Relaxed structures: Ga2PBr

In Ga2PBr, every Ga atom was replaced by Al or In. Each began in the structure of Ga2PBr, and the atoms and the lattice relaxed within its symmetry.

Ga2PBr (R3m), relaxed in PBE+D3(BJ) (VASP):
{"group": "R3m", "cell": {"a": 3.889, "c": 23.832}, "sites": [["Br", "3a", 0, 0, 0.7768], ["Ga", "3a", 0, 0, 0.0451], ["Ga", "3a", 0, 0, 0.9343], ["P", "3a", 0, 0, 0.2438]]}

Al2PBr (R3m), held on the lattice of Ga2PBr, relaxed in PBE+D3(BJ) (VASP):
{"group": "R3m", "cell": {"a": 3.889, "c": 23.832}, "sites": [["Al", "3a", 0, 0, 0.0652], ["Al", "3a", 0, 0, 0.955], ["Br", "3a", 0, 0, 0.2245], ["P", "3a", 0, 0, 0.7553]]}
